Relaxed structures from a DFT study of interstitial W in As2Se3 (P21/c)

They can include metastable forms and reference structures, such as a clean host or a free molecule. Learned potentials proposed many of the starting structures, and made any amorphous part.

A periodic cell (As48Se72W), relaxed in r2SCAN+rVV10:
121
Lattice="0.1042 9.9959 12.0943 -0.1042 9.9959 -12.0943 -12.9675 9.9959 -0.0064" pbc="T T T"
Se -2.504 12.09 -10.611
Se -6.53 15.965 -10.252
As -11.437 18.055 -9.255
As -3.909 13.176 -8.93
Se -0.268 11.081 -7.865
Se -4.382 11.072 -7.84
Se -12.824 17.032 -7.513
Se -8.523 17.074 -7.517
Se -2.332 14.123 -7.355
Se -6.68 13.889 -7.242
As -5.947 11.857 -6.153
As -1.759 12.107 -6.199
As -10.382 21.818 -6.17
As -2.359 9.101 -5.91
As -11.425 18.242 -5.935
As -7.136 18.304 -5.912
Se -2.161 16.245 -4.855
Se -6.473 16.254 -4.867
Se -10.814 16.221 -4.837
Se -2.081 5.855 -4.701
Se -8.947 13.015 -4.581
Se -4.638 13.207 -4.566
Se -0.284 13.193 -4.55
Se -8.953 22.999 -4.557
Se -4.081 9.584 -4.344
Se -0.138 9.065 -4.237
Se -8.666 19.131 -4.193
Se -4.307 19.146 -4.185
As -9.205 17.017 -3.172
As -4.894 17.025 -3.196
As -0.595 17.006 -3.177
As -4.851 6.537 -3.055
As -0.386 7.003 -3.1
As -10.332 11.991 -2.851
As -5.986 12.093 -2.859
As -1.736 12.145 -2.873
As -6.067 21.933 -2.797
As -10.385 21.996 -2.843
Se -2.273 4.071 -1.857
Se -10.921 14.102 -1.843
Se -6.623 14.161 -1.802
Se -2.295 14.217 -1.763
Se -10.949 24.102 -1.814
Se -6.134 8.008 -1.583
Se -1.971 7.938 -1.516
Se -10.599 18.023 -1.455
Se -6.27 18.054 -1.455
Se -1.987 18.034 -1.444
Se -8.739 11.209 -1.203
Se -0.203 11.24 -1.22
Se -4.412 11.278 -1.209
Se -8.861 21.148 -1.166
Se -0.114 1.197 -1.149
Se -4.458 21.186 -1.143
As -3.802 3.267 -0.139
As -8.134 13.247 -0.111
As -12.453 13.263 -0.13
As -3.815 13.304 -0.078
As -12.481 23.241 -0.112
As -8.183 23.184 -0.092
As -4.873 6.805 0.136
As -0.588 6.779 0.143
As -9.178 16.799 0.138
As -4.901 16.789 0.142
As -9.194 26.786 0.141
As -0.591 16.79 0.151
Se -8.583 8.859 1.173
Se -4.249 8.876 1.15
Se -12.883 18.841 1.152
Se -8.551 18.845 1.199
Se 0.011 18.833 1.236
Se -4.233 18.783 1.298
Se -11.064 12.044 1.48
Se -6.736 12.004 1.478
Se -2.434 12.019 1.493
Se -11.089 21.99 1.471
Se -6.729 22.005 1.489
Se -10.713 15.949 1.847
Se -6.507 15.896 1.764
Se -2.08 15.852 1.846
Se -10.73 25.935 1.842
Se -2.103 5.989 1.867
As -7.012 8.083 2.846
As -2.691 8.121 2.845
As -11.312 18.07 2.833
As -7.001 17.99 2.855
As -2.741 17.876 3
As -8.158 13.011 3.193
As -3.822 13.024 3.237
As -12.433 13.138 3.187
As -12.47 23.012 3.207
As -8.12 23.033 3.211
Se -8.789 10.912 4.206
Se -4.423 10.899 4.212
Se -0.077 10.891 4.198
Se -8.665 20.916 4.237
Se -4.31 16.696 4.483
Se -4.114 7.139 4.573
Se -8.447 17.038 4.585
Se -12.716 17.07 4.574
Se -6.605 13.774 4.879
Se -2.242 13.781 4.903
Se -10.842 13.885 4.855
Se -10.888 23.792 4.868
As -5.959 11.719 5.928
As -1.579 11.713 5.935
As -10.217 21.749 5.923
As -7.026 18.299 6.137
As -2.69 8.313 6.186
As -11.329 18.283 6.188
W -3.723 17.26 6.802
Se -10.683 16.225 7.239
Se -6.209 16.175 7.162
Se -4.573 12.929 7.544
Se -0.132 12.868 7.528
Se -12.841 19.118 7.914
Se -8.452 19.078 7.911
As -9.114 16.973 8.91
As -1.581 11.934 9.261
Se -6.579 14.047 10.3
Se -10.496 18.002 10.62

A periodic cell (As48Se72W, charge -2), relaxed in r2SCAN+rVV10:
121
Lattice="0.1042 9.9959 12.0943 -0.1042 9.9959 -12.0943 -12.9675 9.9959 -0.0064" pbc="T T T"
Se -2.558 11.98 -10.669
Se -6.362 15.956 -10.344
As -11.37 18.021 -9.373
As -3.885 13.073 -8.93
Se -0.288 10.787 -7.913
Se -4.515 10.983 -7.903
Se -12.773 17.021 -7.643
Se -8.376 17.038 -7.639
Se -2.269 13.817 -7.278
Se -6.594 13.97 -7.279
As -1.734 11.756 -6.192
As -6.029 11.891 -6.21
As -10.368 21.64 -6.199
As -11.326 18.226 -6.051
As -6.995 18.255 -6.015
As -2.445 8.3 -5.88
Se -10.649 16.193 -5.003
Se -1.859 6.207 -4.891
Se -6.386 16.218 -4.908
Se -2.114 16.182 -4.873
Se -8.964 13.007 -4.602
Se -0.307 12.962 -4.592
Se -4.601 13.054 -4.583
Se -9.005 22.965 -4.646
Se -8.55 19.157 -4.36
Se -12.751 19.097 -4.268
Se -4.244 19.109 -4.249
Se -3.884 9.146 -4.096
As -4.69 7.032 -3.299
As -9.142 17.067 -3.307
As -0.282 6.989 -3.193
As -4.883 17.024 -3.192
As -0.573 17.015 -3.191
As -10.318 11.828 -2.942
As -6.015 11.949 -2.912
As -1.729 11.973 -2.861
As -10.368 21.978 -2.875
As -6.038 21.999 -2.887
Se -2.244 4.086 -1.873
Se -10.944 13.914 -1.919
Se -6.637 14.031 -1.874
Se -2.333 14.097 -1.876
Se -10.977 24.103 -1.9
Se -6.112 7.998 -1.561
Se -10.54 18.07 -1.62
Se -1.707 7.969 -1.487
Se -6.357 18.032 -1.513
Se -2.05 17.984 -1.475
Se -8.719 11.074 -1.308
Se -4.461 11.181 -1.216
Se -0.17 11.198 -1.179
Se -8.776 21.245 -1.206
Se -4.502 21.215 -1.179
As -3.786 3.281 -0.172
As -12.43 13.097 -0.187
As -8.163 13.145 -0.176
As -3.864 13.252 -0.166
As -9.215 16.435 -0.247
As -12.489 23.269 -0.169
As -8.131 23.345 -0.209
As -4.713 6.789 0.045
As -9.122 26.755 0.03
As -0.253 6.717 0.127
As -0.655 16.73 0.09
As -5.164 16.726 0.185
Se -8.461 8.818 1.074
Se -4.023 8.815 1.114
Se -12.838 28.771 1.06
Se -12.652 18.803 1.17
Se -11.087 11.78 1.415
Se -6.771 11.901 1.443
Se -2.443 12.058 1.446
Se -10.666 15.499 1.376
Se -4.707 18.717 1.429
Se -8.474 19.38 1.427
Se -11.082 22.086 1.447
Se -6.659 22.285 1.423
Se -6.88 15.647 1.516
Se -10.644 25.901 1.738
Se -1.88 5.89 1.785
Se -2.172 15.985 1.831
W -8.98 17.288 2.14
As -6.872 8.071 2.737
As -2.46 8.003 2.793
As -2.769 18.129 2.775
As -11.122 18.488 3.004
As -12.512 12.849 3.096
As -8.168 12.945 3.17
As -3.885 13.042 3.161
As -12.521 23.051 3.172
As -8.093 23.208 3.173
As -7.004 17.306 3.865
Se -8.727 10.816 4.205
Se -4.392 10.902 4.16
Se -0.149 10.951 4.204
Se -8.651 21.075 4.173
Se -8.943 16.107 4.375
Se -12.551 17.029 4.403
Se -3.945 7.012 4.488
Se -3.88 17.166 4.69
Se -11.022 13.649 4.813
Se -2.346 13.883 4.836
Se -10.962 23.874 4.82
Se -6.61 13.75 4.851
As -10.225 21.828 5.842
As -5.9 11.718 5.895
As -1.671 11.826 5.881
As -2.599 8.23 6.141
As -11.306 18.154 6.139
As -6.766 18.63 6.125
Se -6.19 16.506 7.043
Se -10.827 16.128 7.301
Se -4.54 13.019 7.476
Se -0.219 12.977 7.483
Se -8.585 19.125 7.709
Se -12.851 19.101 7.845
As -9.066 16.992 8.737
As -1.633 11.963 9.19
Se -6.515 14.148 10.142
Se -10.426 17.959 10.53
Se -0.083 11.086 10.825

A periodic cell (As48Se72W, charge -1, net moment 1 μB), relaxed in r2SCAN+rVV10:
121
Lattice="0.1042 9.9959 12.0943 -0.1042 9.9959 -12.0943 -12.9675 9.9959 -0.0064" pbc="T T T"
Se -2.489 12.079 -10.618
Se -6.526 15.958 -10.252
As -11.445 18.055 -9.226
As -3.898 13.187 -8.95
Se -4.358 11.084 -7.853
Se -0.265 11.074 -7.86
Se -12.84 17.039 -7.484
Se -8.52 17.082 -7.521
Se -2.322 14.125 -7.374
Se -6.664 13.906 -7.266
As -5.925 11.85 -6.167
As -1.771 12.09 -6.209
As -10.387 21.822 -6.174
As -2.369 9.128 -5.89
As -11.431 18.263 -5.907
As -7.13 18.309 -5.922
Se -10.773 16.214 -4.865
Se -2.146 16.235 -4.865
Se -6.463 16.254 -4.885
Se -1.951 5.904 -4.782
Se -8.933 13.008 -4.593
Se -4.633 13.224 -4.578
Se -0.286 13.181 -4.558
Se -8.956 23.003 -4.561
Se -4.235 9.657 -4.465
Se -0.054 9.056 -4.183
Se -8.649 19.13 -4.197
Se -4.295 19.139 -4.194
As -9.203 17.009 -3.189
As -4.891 17.019 -3.208
As -0.578 16.995 -3.188
As -4.714 6.517 -3.062
As -0.456 6.909 -3.144
As -10.311 11.978 -2.86
As -5.966 12.089 -2.873
As -1.734 12.136 -2.885
As -6.057 21.945 -2.8
As -10.385 22.002 -2.845
Se -2.282 4.046 -1.894
Se -10.913 14.09 -1.86
Se -6.606 14.155 -1.804
Se -2.288 14.205 -1.766
Se -10.941 24.109 -1.809
Se -6.088 7.972 -1.601
Se -1.991 7.933 -1.541
Se -10.61 18.018 -1.479
Se -6.268 18.046 -1.47
Se -1.963 18.021 -1.452
Se -0.093 1.179 -1.151
Se -8.715 11.197 -1.217
Se -0.198 11.241 -1.226
Se -4.398 11.263 -1.224
Se -8.857 21.155 -1.171
Se -4.469 21.17 -1.143
As -3.781 3.252 -0.149
As -8.125 13.238 -0.123
As -12.447 13.254 -0.145
As -3.809 13.286 -0.082
As -12.479 23.243 -0.118
As -8.162 23.192 -0.101
As -4.865 6.783 0.121
As -0.589 6.785 0.107
As -9.184 16.802 0.114
As -4.895 16.785 0.129
As -0.563 16.777 0.142
As -9.186 26.78 0.147
Se -4.236 8.857 1.137
Se -12.875 18.84 1.132
Se -8.567 8.852 1.166
Se -8.549 18.837 1.193
Se -12.955 28.815 1.239
Se -4.218 18.767 1.291
Se -11.065 12.044 1.476
Se -6.729 12.001 1.473
Se -2.426 12.011 1.496
Se -11.083 21.997 1.465
Se -6.718 22.01 1.481
Se -6.507 15.888 1.741
Se -2.063 15.827 1.813
Se -10.718 15.942 1.818
Se -2.072 5.988 1.854
Se -10.726 25.941 1.856
As -6.998 8.078 2.839
As -2.679 8.117 2.832
As -11.305 18.059 2.814
As -6.998 17.971 2.856
As -2.74 17.832 3.004
As -8.151 13.018 3.188
As -3.815 13.025 3.237
As -12.442 13.136 3.179
As -12.466 23.013 3.201
As -8.102 23.044 3.205
Se -8.79 10.921 4.203
Se -4.426 10.899 4.209
Se -0.07 10.889 4.184
Se -8.639 20.92 4.234
Se -4.308 16.667 4.465
Se -4.104 7.134 4.561
Se -8.431 17.016 4.585
Se -12.7 17.062 4.564
Se -10.846 13.887 4.842
Se -6.603 13.776 4.882
Se -2.235 13.778 4.904
Se -10.884 23.782 4.864
As -5.951 11.723 5.933
As -1.569 11.703 5.926
As -10.2 21.738 5.913
As -2.682 8.301 6.178
As -11.304 18.271 6.177
As -6.998 18.279 6.158
W -3.742 17.314 6.764
Se -10.655 16.222 7.239
Se -6.165 16.173 7.2
Se -0.122 12.839 7.52
Se -4.552 12.93 7.538
Se -12.821 19.106 7.903
Se -8.454 19.095 7.908
As -9.086 16.988 8.912
As -1.562 11.904 9.259
Se -6.549 14.064 10.3
Se -10.484 18 10.624

A periodic cell (As48Se72W, charge +1, net moment 1 μB), relaxed in r2SCAN+rVV10:
121
Lattice="0.1042 9.9959 12.0943 -0.1042 9.9959 -12.0943 -12.9675 9.9959 -0.0064" pbc="T T T"
Se -2.493 12.066 -10.623
Se -6.521 15.941 -10.251
As -11.408 18.034 -9.285
As -3.894 13.135 -8.934
Se -0.244 11.072 -7.862
Se -4.378 11.036 -7.84
Se -12.794 16.987 -7.547
Se -8.517 17.04 -7.521
Se -2.331 14.1 -7.355
Se -6.675 13.862 -7.25
As -5.955 11.852 -6.164
As -1.722 12.109 -6.192
As -10.366 21.806 -6.175
As -11.385 18.179 -5.984
As -2.277 9.089 -5.911
As -7.138 18.283 -5.912
Se -6.492 16.234 -4.859
Se -2.172 16.226 -4.856
Se -10.816 16.176 -4.841
Se -1.996 5.836 -4.736
Se -8.952 12.999 -4.588
Se -4.631 13.163 -4.572
Se -0.257 13.2 -4.552
Se -8.935 22.988 -4.564
Se -0.164 9.041 -4.313
Se -3.892 9.466 -4.25
Se -8.686 19.112 -4.207
Se -4.325 19.126 -4.186
As -9.219 17.002 -3.18
As -4.899 17.004 -3.196
As -0.605 16.981 -3.177
As -0.407 6.993 -3.08
As -4.895 6.484 -3.045
As -10.339 11.978 -2.857
As -6.004 12.078 -2.864
As -1.704 12.144 -2.88
As -10.371 21.985 -2.854
As -6.059 21.909 -2.8
Se -2.265 4.06 -1.86
Se -10.93 14.091 -1.856
Se -6.629 14.15 -1.811
Se -2.295 14.201 -1.773
Se -10.923 24.09 -1.816
Se -6.114 7.987 -1.589
Se -1.95 7.944 -1.492
Se -10.637 18.017 -1.472
Se -6.273 18.03 -1.448
Se -1.991 18.004 -1.436
Se -0.119 1.178 -1.153
Se -8.747 11.191 -1.211
Se -0.187 11.233 -1.225
Se -4.431 11.256 -1.214
Se -8.856 21.126 -1.175
Se -4.451 21.167 -1.141
As -3.802 3.25 -0.143
As -12.453 13.243 -0.139
As -8.14 13.23 -0.122
As -3.815 13.278 -0.09
As -12.459 23.233 -0.118
As -8.178 23.156 -0.092
As -4.856 6.772 0.149
As -9.217 16.783 0.136
As -4.901 16.767 0.14
As -0.588 16.767 0.149
As -9.168 26.756 0.119
As -0.565 6.761 0.173
Se -4.242 8.856 1.139
Se -8.558 8.829 1.154
Se -12.879 18.838 1.156
Se -8.576 18.834 1.191
Se -12.938 28.808 1.216
Se -4.23 18.763 1.299
Se -11.062 12.026 1.47
Se -6.734 11.989 1.46
Se -2.432 12.004 1.483
Se -11.079 21.976 1.468
Se -6.725 21.976 1.489
Se -6.516 15.889 1.761
Se -10.705 25.912 1.818
Se -2.099 5.976 1.871
Se -2.067 15.85 1.874
Se -10.731 15.946 1.857
As -7.002 8.062 2.844
As -2.693 8.109 2.85
As -7.009 17.989 2.832
As -11.319 18.072 2.849
As -2.704 17.895 2.979
As -8.153 12.995 3.178
As -3.832 13.003 3.223
As -12.416 13.123 3.179
As -12.467 22.999 3.197
As -8.126 23 3.201
Se -8.775 10.898 4.199
Se -4.423 10.88 4.207
Se -0.072 10.883 4.193
Se -8.672 20.894 4.237
Se -4.269 16.722 4.496
Se -4.115 7.115 4.569
Se -8.429 17.028 4.59
Se -12.724 17.061 4.579
Se -10.827 13.871 4.848
Se -6.594 13.753 4.865
Se -2.239 13.759 4.881
Se -10.889 23.772 4.864
As -5.96 11.702 5.925
As -1.585 11.696 5.921
As -10.225 21.732 5.923
As -7.039 18.305 6.123
As -2.701 8.295 6.19
As -11.343 18.279 6.193
W -3.698 17.196 6.846
Se -6.177 16.162 7.119
Se -10.685 16.216 7.226
Se -0.143 12.848 7.519
Se -4.567 12.916 7.539
Se -12.85 19.098 7.926
Se -8.441 19.058 7.918
As -9.118 16.946 8.901
As -1.587 11.917 9.259
Se -6.575 14.02 10.3
Se -10.486 17.976 10.616

A periodic cell (As48Se72W, charge +3, net moment 3 μB), relaxed in r2SCAN+rVV10:
121
Lattice="0.1042 9.9959 12.0943 -0.1042 9.9959 -12.0943 -12.9675 9.9959 -0.0064" pbc="T T T"
Se -2.475 12.004 -10.636
Se -6.468 15.891 -10.248
As -11.388 17.996 -9.252
As -3.875 13.012 -8.911
Se -4.46 10.896 -7.907
Se -0.136 10.869 -7.95
Se -12.773 16.998 -7.501
Se -8.468 17.019 -7.54
Se -6.607 13.792 -7.232
Se -2.301 13.776 -7.233
As -10.313 21.729 -6.262
As -5.949 11.746 -6.172
As -1.66 11.686 -6.248
As -7.066 18.267 -5.982
As -2.783 8.236 -5.921
As -11.349 18.235 -5.947
Se -2.124 6.189 -4.862
Se -10.63 16.198 -4.878
Se -6.596 16.215 -4.802
Se -2.102 16.154 -4.85
Se -8.926 12.978 -4.598
Se -4.523 12.965 -4.583
Se -0.268 12.972 -4.634
Se -8.942 23.01 -4.647
Se -8.571 19.19 -4.265
Se -4.27 9.084 -4.185
Se -12.877 19.068 -4.231
Se -4.289 19.052 -4.214
As -8.997 17.026 -3.322
As -4.854 6.967 -3.181
As -0.527 6.964 -3.226
As -0.545 16.945 -3.168
As -4.895 16.959 -3.196
As -10.455 22.089 -3.025
As -1.586 11.918 -2.936
As -5.96 11.974 -2.864
As -5.938 21.92 -2.871
As -10.311 11.978 -2.847
Se -10.921 14.096 -1.862
Se -6.533 14.094 -1.865
Se -10.951 24.162 -1.891
Se -2.256 4.09 -1.843
Se -2.056 13.969 -1.814
Se -6.252 7.975 -1.455
Se -1.863 8.02 -1.451
Se -10.72 17.891 -1.475
Se -6.256 18.017 -1.475
Se -1.969 17.933 -1.448
Se -8.893 21.149 -1.343
Se -0.098 1.184 -1.166
Se -8.717 11.2 -1.197
Se -4.38 11.161 -1.211
Se -4.401 21.187 -1.175
Se -12.945 21.157 -1.001
As -8.071 13.244 -0.155
As -3.718 13.189 -0.15
As -3.763 3.253 -0.123
As -12.418 13.235 -0.136
As -8.149 23.194 -0.109
As -12.376 23.347 -0.116
W -10.796 19.985 -0.003
As -4.857 6.731 0.125
As -0.473 6.781 0.11
As -9.215 16.624 0.112
As -9.175 26.735 0.134
As -0.558 16.731 0.158
As -4.908 16.788 0.151
Se -8.647 18.815 0.995
Se -8.527 8.799 1.168
Se -4.218 8.789 1.176
Se -4.247 18.815 1.212
Se -12.878 28.771 1.193
Se -12.698 18.822 1.338
Se -11.005 12.005 1.444
Se -6.657 12.043 1.45
Se -2.369 11.959 1.475
Se -6.759 21.956 1.453
Se -10.872 22.079 1.47
Se -6.57 16.007 1.814
Se -1.925 5.982 1.861
Se -10.64 15.81 1.887
Se -2.097 15.883 1.867
Se -10.673 25.875 1.86
As -6.95 8.025 2.823
As -2.681 8.055 2.873
As -2.669 18.003 2.866
As -7.038 18.058 2.939
As -11.135 17.883 3.019
As -12.439 13 3.149
As -8.08 13.033 3.17
As -3.729 13.017 3.196
As -8.098 23.012 3.226
As -12.597 22.947 3.317
Se -8.662 10.908 4.153
Se -4.333 10.924 4.215
Se -8.717 20.904 4.224
Se -0.055 10.787 4.265
Se -4.035 6.98 4.579
Se -12.647 16.963 4.642
Se -8.357 17.005 4.637
Se -4.105 17.011 4.584
Se -10.887 13.792 4.834
Se -2.026 13.763 4.802
Se -6.519 13.823 4.85
Se -10.962 23.775 4.872
As -5.88 11.777 5.903
As -10.245 21.736 5.94
As -1.557 11.711 5.983
As -2.639 8.204 6.191
As -11.278 18.243 6.258
As -6.965 18.291 6.25
Se -6.324 16.2 7.234
Se -10.6 16.184 7.256
Se -4.483 13 7.514
Se -0.156 12.959 7.541
Se -12.825 19.07 7.937
Se -8.488 19.107 7.953
As -9.048 16.977 8.942
As -1.569 11.956 9.273
Se -6.591 13.997 10.235
Se -10.483 17.969 10.648

A periodic cell (As24Se36W, charge +2), relaxed in r2SCAN+rVV10:
61
Lattice="0 9.9959 0 0.1042 0 12.0943 12.9675 0 0.0064" pbc="T T T"
As 7.941 6.68 0.02
As 3.806 6.865 0.038
As 0.017 5.878 0.203
W 11.37 7.799 0.841
Se 8.913 8.808 0.999
Se 4.35 8.904 1.147
Se 0.248 9.131 1.229
Se 6.229 2.082 1.447
Se 2.014 1.994 1.476
Se 10.51 2.026 1.485
Se 2.123 6.011 1.752
Se 6.523 5.995 1.822
Se 11.429 5.634 1.942
As 5.912 8.12 2.822
As 1.807 8.071 3.022
As 10.2 8.546 3.001
As 0.509 2.949 3.154
As 4.803 3.078 3.156
As 9.107 3.061 3.212
Se 12.887 0.859 4.215
Se 4.268 0.964 4.194
Se 8.436 0.986 4.236
Se 9.057 6.99 4.441
Se 4.472 7.068 4.478
Se 0.309 7.046 4.57
Se 2.01 3.813 4.827
Se 6.344 3.95 4.801
Se 10.715 3.802 4.869
As 11.341 1.74 5.9
As 2.724 1.794 5.895
As 6.968 1.928 5.927
As 5.945 8.259 6.14
As 10.311 8.213 6.195
As 1.65 8.257 6.294
Se 2.281 6.149 7.217
Se 6.555 6.176 7.161
Se 10.901 6.17 7.296
Se 12.761 2.943 7.491
Se 4.101 3.04 7.485
Se 8.444 3.09 7.508
Se 8.647 9.101 7.758
Se 0.071 9.043 7.941
Se 4.448 9.075 7.861
As 3.892 6.921 8.839
As 8.113 7.005 8.819
As 12.444 6.95 9.006
As 2.748 1.932 9.185
As 11.372 1.931 9.217
As 7.034 2.081 9.214
Se 2.079 4.002 10.209
Se 6.427 4.174 10.247
Se 10.914 4.051 10.289
Se 2.467 7.974 10.547
Se 6.713 8.014 10.583
Se 10.872 8.091 10.551
Se 12.983 0.974 10.761
Se 4.336 1.201 10.862
Se 8.585 1.268 10.879
As 0.623 2.98 11.891
As 4.905 3.262 11.931
As 9.289 3.277 11.949

A periodic cell (As24Se36W, charge +2), relaxed in r2SCAN+rVV10 with forces of up to 0.15 eV/Å left:
61
Lattice="0 9.9959 0 0.1042 0 12.0943 12.9675 0 0.0064" pbc="T T T"
As 3.841 6.688 0.125
As 8.225 6.81 0.081
As 12.45 6.807 0.104
Se 4.489 8.729 1.175
Se 0.167 8.824 1.191
Se 8.824 8.856 1.177
Se 10.603 2.042 1.447
Se 6.298 1.945 1.454
Se 1.98 2.009 1.475
Se 6.734 5.879 1.747
Se 2.25 5.842 1.789
Se 10.939 5.927 1.812
As 1.695 7.934 2.834
As 6.108 7.946 2.802
As 10.386 8.036 2.838
As 4.947 3.289 2.94
As 9.21 3.065 3.131
As 0.696 3.041 3.206
Se 8.5 0.926 4.079
Se 4.071 0.209 4.211
Se 0.27 1.026 4.433
Se 4.718 6.887 4.531
Se 8.967 7.024 4.542
Se 0.292 6.946 4.564
Se 10.749 3.821 4.823
Se 2.514 3.921 4.769
Se 6.395 4.024 4.753
W 4.457 2.18 5.196
As 7.042 1.839 5.716
As 11.374 1.813 5.937
As 10.341 8.271 6.147
As 1.739 8.146 6.154
As 6.074 8.145 6.168
As 2.227 2.161 6.363
Se 10.998 6.229 7.202
Se 2.324 6.121 7.267
Se 6.738 6.133 7.251
Se 8.368 2.84 7.46
Se 12.526 3.126 7.616
Se 4.196 3.156 7.629
Se 4.494 8.983 7.839
Se 0.242 9.087 7.845
Se 8.795 9.089 7.846
As 3.949 6.894 8.903
As 8.298 6.977 8.902
As 12.555 7.003 8.889
As 7.007 1.825 9.239
As 11.312 1.902 9.333
As 2.74 1.852 9.36
Se 6.525 3.99 10.19
Se 2.22 4.042 10.251
Se 10.676 4.023 10.254
Se 2.557 7.917 10.616
Se 6.844 7.951 10.592
Se 11.178 8.058 10.597
Se 4.335 1.084 10.949
Se 8.612 1.078 10.886
Se 13.039 1.181 10.904
As 5.029 3.177 11.933
As 0.678 3.259 11.949
As 9.158 3.173 11.952

A periodic cell (As24Se36W, charge +2), relaxed in r2SCAN+rVV10:
61
Lattice="0 9.9959 0 0.1042 0 12.0943 12.9675 0 0.0064" pbc="T T T"
W 2.172 9.986 0.008
As 3.759 6.474 0.136
As 12.468 6.672 0.151
As 7.995 6.79 0.151
Se 4.074 8.794 1.063
Se 8.707 8.809 1.197
Se 0.312 8.807 1.316
Se 2.119 2.123 1.428
Se 6.243 2.081 1.423
Se 10.612 1.951 1.476
Se 6.287 6.106 1.814
Se 2.337 5.75 1.928
Se 10.966 5.957 1.887
As 10.27 8.061 2.877
As 5.887 8.195 2.904
As 1.834 7.881 3.016
As 0.437 2.893 3.198
As 9.216 3.006 3.191
As 4.888 3.086 3.191
Se 12.913 0.755 4.176
Se 8.591 0.905 4.2
Se 4.31 0.961 4.179
Se 8.854 7.034 4.568
Se 4.622 7.11 4.635
Se 0.314 6.964 4.656
Se 6.498 3.866 4.831
Se 10.821 3.737 4.858
Se 1.965 3.766 4.852
As 11.382 1.631 5.869
As 2.737 1.739 5.86
As 7.096 1.816 5.901
As 1.693 8.241 6.243
As 10.299 8.181 6.208
As 6.019 8.362 6.249
Se 6.587 6.253 7.25
Se 10.894 6.128 7.277
Se 2.463 6.214 7.251
Se 4.115 3.02 7.445
Se 12.785 2.877 7.479
Se 8.535 2.967 7.539
Se 0.122 9.031 7.922
Se 8.809 9.087 7.915
Se 4.479 9.226 7.938
As 12.506 6.908 8.916
As 8.182 6.986 8.923
As 3.993 7.084 8.906
As 2.597 2.099 9.085
As 11.528 1.789 9.216
As 7.12 1.943 9.231
Se 6.421 4.045 10.222
Se 2.1 4.228 10.175
Se 11.113 3.881 10.298
Se 6.778 8.041 10.632
Se 2.32 7.856 10.678
Se 11.152 7.917 10.685
Se 4.121 1.176 10.784
Se 8.681 1.188 10.909
Se 0.352 1.192 11.048
As 9.4 3.206 11.955
As 4.919 3.318 11.955
As 0.682 3.501 11.971

A periodic cell (As24Se36W), relaxed in r2SCAN+rVV10 with forces of up to 0.14 eV/Å left:
61
Lattice="0 9.9959 0 0.1042 0 12.0943 12.9675 0 0.0064" pbc="T T T"
As 12.235 6.891 0.038
As 8.155 6.832 0.069
As 3.837 5.653 0.87
W 2.614 7.682 0.961
Se 4.649 8.94 1.086
Se 0.24 8.727 1.19
Se 8.608 8.919 1.174
Se 10.578 2.048 1.43
Se 6.351 2.111 1.426
Se 1.966 1.848 1.475
Se 1.551 5.489 1.566
Se 10.786 6.022 1.802
Se 6.656 5.994 1.871
As 10.221 8.116 2.835
As 6.196 8.132 2.853
As 4.908 3.11 3.116
As 0.577 2.949 3.171
As 9.229 3.107 3.162
As 2.465 8.372 3.476
Se 4.387 0.998 4.146
Se 8.617 1.017 4.203
Se 12.922 0.877 4.254
Se 4.474 7.068 4.377
Se 8.844 7.072 4.534
Se 0.736 7.081 4.555
Se 2.121 3.811 4.842
Se 6.458 3.937 4.774
Se 10.842 3.897 4.784
As 2.8 1.751 5.843
As 7.071 1.905 5.884
As 11.428 1.857 5.905
As 10.266 8.299 6.138
As 5.869 8.313 6.212
As 1.683 8.272 6.443
Se 6.492 6.221 7.182
Se 10.858 6.232 7.177
Se 4.151 2.952 7.486
Se 12.863 3.031 7.514
Se 8.477 3.123 7.478
Se 2.249 6.213 7.523
Se 8.673 9.123 7.798
Se 12.86 9.158 7.858
Se 4.453 9.08 7.974
As 8.135 6.989 8.814
As 12.282 7.097 8.932
As 2.814 1.81 9.18
As 11.428 2.017 9.211
As 7.079 2.055 9.175
As 3.812 7.041 9.194
Se 6.388 4.115 10.219
Se 2.255 3.892 10.27
Se 10.903 4.13 10.26
Se 6.765 7.959 10.588
Se 10.8 8.107 10.579
Se 4.48 0.952 10.724
Se 2.244 8.203 10.67
Se 8.652 1.272 10.841
Se 12.913 1.058 10.861
As 4.891 3.026 11.85
As 0.68 3.067 11.944
As 9.317 3.302 11.917

A periodic cell (As24Se36W, charge -2), relaxed in r2SCAN+rVV10 with forces of up to 0.11 eV/Å left:
61
Lattice="0 9.9959 0 0.1042 0 12.0943 12.9675 0 0.0064" pbc="T T T"
As 4.078 6.343 0.069
As 8.321 6.733 0.233
W 1.711 7.357 0.549
Se 4.49 8.54 1.032
Se 8.868 8.834 1.222
Se 0.132 9.222 1.243
Se 6.228 1.969 1.484
Se 1.929 2.098 1.495
Se 10.559 2.08 1.49
Se 2.645 5.493 1.772
Se 6.857 5.898 2.004
Se 10.862 5.855 1.963
As 6.081 8.019 2.82
As 10.39 7.956 2.909
As 1.568 8.396 2.885
As 4.84 3.024 3.198
As 0.496 3.103 3.196
As 9.157 3.144 3.185
Se 4.249 0.919 4.197
Se 8.581 0.981 4.186
Se 12.8 1.002 4.234
Se 0.266 6.998 4.463
Se 4.641 7.061 4.552
Se 8.79 7.133 4.675
Se 2.074 3.831 4.89
Se 6.373 3.826 4.897
Se 10.687 3.929 4.864
As 2.697 1.743 5.898
As 7.064 1.765 5.904
As 11.302 1.853 5.917
As 1.604 8.24 6.07
As 6.03 8.213 6.222
As 10.313 8.253 6.216
Se 2.357 6.283 7.229
Se 11.003 6.214 7.256
Se 6.539 6.188 7.371
Se 4.086 2.942 7.524
Se 8.431 2.977 7.541
Se 12.733 3.017 7.533
Se 12.975 9.186 7.69
Se 4.461 9.205 7.857
Se 8.832 9.053 7.99
As 8.261 6.919 8.949
As 12.648 7.09 8.876
As 3.717 7.242 9.037
As 2.685 1.861 9.227
As 7.045 1.916 9.25
As 11.336 1.923 9.205
Se 2.099 3.997 10.201
Se 6.431 4.021 10.24
Se 10.732 4.034 10.2
Se 2.076 8.46 10.369
Se 11.302 7.803 10.728
Se 6.928 7.906 10.704
Se 4.245 1.08 10.915
Se 12.855 1.125 10.88
Se 8.596 1.157 10.948
As 4.917 3.14 11.941
As 0.574 3.203 11.928
As 9.251 3.244 11.95
As 12.78 6.205 12.021
